Relaxed structures: InAlBP3

In InAlBP3, one In atom in 4 was replaced by Si or Sn. All runs used one cell of 24 atoms, in which the atoms and the lattice relaxed.

InAlBP3 (Pmn21), relaxed in r2SCAN+D3(BJ):
{"group": "Pmn2_1", "cell": {"a": 3.695, "b": 11.405, "c": 5.258}, "sites": [["Al", "2a", 0, 0.9055, 0.0105], ["B", "2a", 0, 0.5653, 0.9762], ["In", "2a", 0, 0.2706, 0.9925], ["P", "2a", 0, 0.0769, 0.7668], ["P", "2a", 0, 0.4453, 0.6943], ["P", "2a", 0, 0.7209, 0.8097]]}

Si substituting for In in InAlBP3 (Pmn21), 1 in 4, relaxed in r2SCAN:
24
Lattice="-3.6923 0.0021 -5.0995 3.6923 0.0021 -5.0995 0 -11.5169 0.0042" pbc="T T T"
In -0.007 -8.376 -10.15
B 0.064 -4.955 -10.081
P 0.124 -3.219 -9.098
P -0.013 -10.633 -9.045
P -0.007 -6.344 -8.645
B 1.846 -6.452 -7.565
Si 1.846 -3.182 -7.628
In -1.846 -3.114 -7.557
B -1.846 -6.474 -7.543
P -1.846 -8.268 -6.7
P 1.846 -8.279 -6.726
P 1.846 -1.166 -6.556
P -1.846 -0.878 -6.479
P -1.846 -5.119 -6.064
P 1.846 -5.007 -6.141
In 0.007 -8.378 -5.05
Al -0.018 -1.12 -5.132
B -0.064 -4.957 -4.982
P -0.124 -3.221 -3.999
P 0.013 -10.635 -3.946
P 0.007 -6.346 -3.545
Al -1.846 -10.495 -2.578
Al 1.846 -10.398 -2.593
Al 0.018 -1.122 -0.032

Si substituting for In in InAlBP3 (Pmn21), 1 in 4, relaxed in PBEsol:
24
Lattice="-3.6578 0.0019 -5.0542 3.6578 0.0019 -5.0542 0 -11.5291 0.0037" pbc="T T T"
In -0.009 -8.373 -10.044
B 0.04 -4.973 -10.003
P -0.017 -10.638 -8.984
P 0.114 -3.247 -9.027
P -0.014 -6.339 -8.557
Si 1.829 -3.21 -7.557
B -1.829 -6.466 -7.484
B 1.829 -6.445 -7.503
In -1.829 -3.123 -7.468
P 1.829 -8.267 -6.681
P -1.829 -8.249 -6.643
P 1.829 -1.18 -6.523
P -1.829 -0.877 -6.436
P 1.829 -5.03 -6.069
P -1.829 -5.138 -6.001
Al -0.013 -1.138 -5.076
In 0.009 -8.375 -4.99
B -0.04 -4.974 -4.949
P -0.114 -3.249 -3.973
P 0.017 -10.64 -3.93
P 0.014 -6.341 -3.503
Al 1.829 -10.386 -2.556
Al -1.829 -10.498 -2.546
Al 0.013 -1.14 -0.022

Si substituting for In in InAlBP3 (Pmn21), 1 in 4, relaxed in r2SCAN+D3(BJ):
24
Lattice="-3.6706 0.0015 -5.0714 3.6706 0.0015 -5.0714 0 -11.4836 0.0028" pbc="T T T"
In -0.008 -8.353 -10.089
B 0.055 -4.944 -10.032
P 0.121 -3.214 -9.051
P -0.014 -10.605 -9
P -0.01 -6.324 -8.597
Si 1.835 -3.177 -7.586
B -1.835 -6.452 -7.506
B 1.835 -6.431 -7.526
In -1.835 -3.104 -7.509
P 1.835 -8.255 -6.695
P -1.835 -8.24 -6.665
P 1.835 -1.166 -6.525
P -1.835 -0.874 -6.444
P 1.835 -4.994 -6.105
P -1.835 -5.107 -6.031
Al -0.015 -1.121 -5.1
In 0.008 -8.354 -5.017
B -0.055 -4.945 -4.961
P -0.121 -3.215 -3.98
P 0.014 -10.606 -3.928
P 0.01 -6.326 -3.526
Al -1.835 -10.465 -2.561
Al 1.835 -10.363 -2.574
Al 0.015 -1.123 -0.028

Sn substituting for In in InAlBP3 (Pmn21), 1 in 4, relaxed in r2SCAN:
24
Lattice="-3.7203 0.0066 -5.1862 3.7203 0.0066 -5.1862 0 -11.5832 0.0143" pbc="T T T"
In 0 -8.412 -10.317
B 0.028 -5.035 -10.246
P -0.006 -3.224 -9.395
P -0.004 -10.662 -9.172
P -0.001 -6.397 -8.762
B -1.86 -6.535 -7.654
B 1.86 -6.541 -7.661
In -1.86 -3.154 -7.695
Sn 1.86 -3.158 -7.718
P -1.86 -8.33 -6.794
P 1.86 -8.332 -6.794
P -1.86 -0.891 -6.603
P 1.86 -0.894 -6.586
P -1.86 -5.172 -6.167
P 1.86 -5.214 -6.146
Al -0.021 -1.07 -5.236
In 0 -8.419 -5.13
B -0.028 -5.042 -5.06
P 0.006 -3.231 -4.209
P 0.004 -10.669 -3.986
P 0.001 -6.403 -3.576
Al -1.86 -10.473 -2.64
Al 1.86 -10.47 -2.634
Al 0.021 -1.077 -0.05

Sn substituting for In in InAlBP3 (Pmn21), 1 in 4, relaxed in PBEsol:
24
Lattice="-3.6875 0.0072 -5.1389 3.6875 0.0072 -5.1389 0 -11.5899 0.0153" pbc="T T T"
In 0 -8.402 -10.208
B 0.022 -5.05 -10.159
P -0.014 -3.249 -9.317
P -0.007 -10.66 -9.107
P -0.003 -6.387 -8.67
B -1.844 -6.525 -7.591
B 1.844 -6.528 -7.6
In -1.844 -3.169 -7.605
Sn 1.844 -3.174 -7.64
P -1.844 -8.31 -6.737
P 1.844 -8.311 -6.739
P -1.844 -0.896 -6.562
P 1.844 -0.903 -6.543
P -1.844 -5.19 -6.098
P 1.844 -5.227 -6.078
Al -0.021 -1.088 -5.178
In 0 -8.41 -5.069
B -0.022 -5.057 -5.02
P 0.014 -3.256 -4.179
P 0.007 -10.667 -3.968
P 0.003 -6.394 -3.531
Al -1.844 -10.464 -2.608
Al 1.844 -10.459 -2.598
Al 0.021 -1.095 -0.039

Sn substituting for In in InAlBP3 (Pmn21), 1 in 4, relaxed in r2SCAN+D3(BJ):
24
Lattice="-3.6986 0.0062 -5.1573 3.6986 0.0062 -5.1573 0 -11.5502 0.0133" pbc="T T T"
In 0 -8.389 -10.254
B 0.026 -5.024 -10.193
P -0.007 -3.218 -9.345
P -0.005 -10.633 -9.125
P -0.002 -6.377 -8.713
Sn 1.849 -3.15 -7.673
B -1.849 -6.514 -7.616
B 1.849 -6.519 -7.623
In -1.849 -3.145 -7.646
P -1.849 -8.304 -6.759
P 1.849 -8.307 -6.761
P -1.849 -0.888 -6.569
P 1.849 -0.894 -6.552
P -1.849 -5.161 -6.132
P 1.849 -5.199 -6.112
Al -0.021 -1.071 -5.203
In 0 -8.395 -5.097
B -0.026 -5.03 -5.036
P 0.007 -3.225 -4.188
P 0.005 -10.639 -3.968
P 0.002 -6.383 -3.555
Al -1.849 -10.441 -2.624
Al 1.849 -10.437 -2.616
Al 0.021 -1.078 -0.045
